Relaxed structures: Al4PAs2Sb

The outermost plane of Sb on both faces of a (11-20) film of Al4PAs2Sb was replaced by N or Bi. The film has 32 atoms in its cell. They relaxed, at the in-plane lattice that an earlier step gave it.

A (11-20) film of Al4PAs2Sb, about 8 Å thick (on the ordered crystal's own axes), relaxed in PBE (VASP):
32
Lattice="13.6296 -0.0007 0 -1.2315 6.9895 0 0 0 19.1456" pbc="T T F"
Sb 9.34 0.498 5.886
As 5.465 2.192 6.313
As 1.81 3.935 6.302
P 11.898 5.657 6.523
Al 9.59 5.538 6.906
Al 6.871 0.284 6.987
Al 3.14 2.019 7.083
Al -0.48 3.754 7.152
Al 10.06 1.556 8.276
Al 2.374 5.114 8.412
Al 5.988 3.33 8.453
Al 12.308 6.855 8.527
P 12.399 2.038 8.596
Sb 8.643 3.778 8.617
As 4.832 5.561 8.57
As 2.377 0.304 8.656
Sb 9.259 0.283 10.528
As 1.762 3.799 10.49
P 11.783 5.533 10.549
As 5.448 2.067 10.576
Al 12.924 3.361 10.618
Al 2.99 1.62 10.733
Al 5.372 6.825 10.692
Al 9.444 5.051 10.87
Al 0.135 0.259 11.994
Al 2.524 5.514 12.062
Al 10.206 2.043 12.239
Al 6.255 3.779 12.159
P 12.514 2.162 12.622
As 2.425 0.44 12.844
As 4.849 5.687 12.833
Sb 8.724 3.993 13.259

A (11-20) film of Al4PAs2Sb, about 8 Å thick (on the ordered crystal's own axes), with N for the outermost Sb, relaxed in PBE (VASP):
32
Lattice="13.6296 -0.0007 0 -1.2315 6.9895 0 0 0 20.3738" pbc="T T F"
As 1.794 3.913 6.934
As 5.705 2.029 6.996
P 11.673 5.808 7.184
N 9.275 0.225 7.743
Al 3.251 1.955 7.66
Al -0.599 3.859 7.73
Al 9.302 5.862 7.677
Al 7.405 0.248 7.83
Al 9.95 1.491 8.962
Al 2.407 5.131 9.004
Al 5.995 3.238 9.128
Sb 8.607 3.773 9.055
As 4.909 5.495 9.099
P 12.297 2.113 9.172
Al 12.261 6.962 9.162
As 2.385 0.312 9.275
As 1.769 3.806 11.098
Al 12.876 3.467 11.211
P 11.682 5.607 11.202
Al 5.379 6.733 11.245
Sb 9.223 0.279 11.319
As 5.525 2.001 11.275
Al 3.022 1.637 11.37
Al 9.334 4.985 11.412
Al 6.789 3.743 12.544
Al 0.016 0.364 12.644
N 8.659 3.72 12.631
Al 9.918 2.367 12.697
Al 2.635 5.45 12.714
P 12.288 2.313 13.19
As 2.41 0.419 13.44
As 5.089 5.524 13.378

A (11-20) film of Al4PAs2Sb, about 8 Å thick (on the ordered crystal's own axes), with Bi for the outermost Sb, relaxed in PBE (VASP):
32
Lattice="13.6296 -0.0007 0 -1.2315 6.9895 0 0 0 20.3738" pbc="T T F"
Bi 9.344 0.514 6.379
As 5.45 2.203 6.926
As 1.809 3.939 6.915
P 11.91 5.647 7.141
Al 9.602 5.525 7.517
Al 6.84 0.28 7.581
Al 3.133 2.027 7.703
Al -0.472 3.75 7.776
Al 10.065 1.548 8.88
Al 2.375 5.117 9.027
Al 5.988 3.337 9.065
Al 12.312 6.85 9.142
P 12.403 2.032 9.213
Sb 8.647 3.772 9.241
As 4.83 5.567 9.189
As 2.378 0.307 9.271
Sb 9.263 0.277 11.132
As 1.762 3.802 11.102
As 5.446 2.072 11.185
Al 12.928 3.356 11.232
P 11.787 5.527 11.161
Al 2.99 1.622 11.347
Al 5.372 6.832 11.308
Al 9.449 5.042 11.494
Al 0.144 0.255 12.598
Al 2.517 5.522 12.671
Al 6.224 3.775 12.793
Al 10.218 2.03 12.857
P 12.526 2.152 13.232
As 4.835 5.698 13.447
As 2.425 0.444 13.458
Bi 8.729 4.009 13.994
